Orthorhombic Hf3MoC4 from first principles

Hf3MoC4 was modelled from Hf3TaC4 (Pmmm; itself made from HfC by substitution) by replacing Ta by Mo.

The geometry is from r2SCAN (our DFT code, 500 eV cutoff) under symmetry constraints. Values from PBEsol (our DFT code) and the machine-learned potential PET-OMat-S follow a separate relaxation.

Computing times, on virtual CPUs of a shared AMD EPYC server
Method | k-points | One run
r2SCAN (our DFT code) | 12×8×6 | 85 s on 1 CPU
PBEsol (our DFT code) | 12×8×6 | 41 s on 1 CPU
r2SCAN-L (VASP) | 12×8×6 | not given
LAK (VASP) | 12×8×6 | not given
HSE06 (our DFT code) | 10×7×5 | 49 s on 6 CPUs
PET-OMat-S | n/a | under 1 s on 1 CPU
One run is the wall time to compute the 8-atom cell from scratch, at fixed geometry with those k-points, plus any analysis of its bands, orbitals and charges, which differs between methods.

The formation energy's elemental references include diamond-cubic C. The density of states is a broadened average over interpolated bands, and can be 20% or more from the value at the Fermi level itself.

data_Hf3MoC4
_symmetry_space_group_name_H-M 'Pmmm'
_symmetry_Int_Tables_number 47
_cell_length_a 3.222
_cell_length_b 4.555
_cell_length_c 6.467
_cell_angle_alpha 90
_cell_angle_beta 90
_cell_angle_gamma 90
loop_
_atom_site_label
_atom_site_fract_x
_atom_site_fract_y
_atom_site_fract_z
C1 0 0.5 0
C2 0.5 0 0.2567
C3 0 0.5 0.5
Hf1 0 0 0
Hf2 0.5 0.5 0.2536
Mo1 0 0 0.5

At 0 K, PBEsol finds an imaginary vibration in a supercell of 192 atoms, which may only come from too few k-points.

Property | Method and value
Formation energy (eV/atom) | r2SCAN gives −0.829, PBEsol gives −0.736, PET-OMat-S gives −0.740
Volume per atom (Å³) | r2SCAN gives 11.86, PBEsol gives 11.61, PET-OMat-S gives 11.90
Bulk modulus (GPa) | PBEsol gives 274, PET-OMat-S gives 255
Density of states at E_F (states/eV per atom) | r2SCAN gives 0.35, PBEsol gives 0.37
Shear modulus (GPa) | PBEsol gives 200, PET-OMat-S gives 180
Debye temperature from elasticity (K) | PBEsol gives 589, PET-OMat-S gives 562
Highest phonon at Γ (cm⁻¹) | PBEsol gives 685, PET-OMat-S gives 683

It has no band gap in r2SCAN, and the states at the Fermi level are mainly Mo d, C p and Hf d. It has none in HSE06 either.